Relaxed structures: Cd3Zn3Se2Te4

In Cd3Zn3Se2Te4, a fraction x of the Se atoms was replaced by O. Every composition used one cell of 12 atoms with 2 of these sites, and the atoms and the lattice relaxed.

Cd3Zn3SeOTe4 (Cm), unstable to distortion according to a learned potential, relaxed in PBEsol:
{"group": "Cm", "cell": {"a": 22.365, "b": 4.176, "c": 6.831, "beta": 90.66}, "sites": [["Cd", "2a", 0.2143, 0, 0.9778], ["Cd", "2a", 0.3908, 0.5, 0.0201], ["Cd", "2a", 0.4638, 0, 0.4729], ["O", "2a", 0.0594, 0.5, 0.3702], ["Se", "2a", 0.3907, 0.5, 0.398], ["Te", "2a", 0.0973, 0, 0.871], ["Te", "2a", 0.2126, 0, 0.3813], ["Te", "2a", 0.281, 0.5, 0.8494], ["Te", "2a", 0.4572, 0, 0.886], ["Zn", "2a", 0.0587, 0.5, 0.0835], ["Zn", "2a", 0.0935, 0, 0.4674], ["Zn", "2a", 0.2807, 0.5, 0.4724]]}
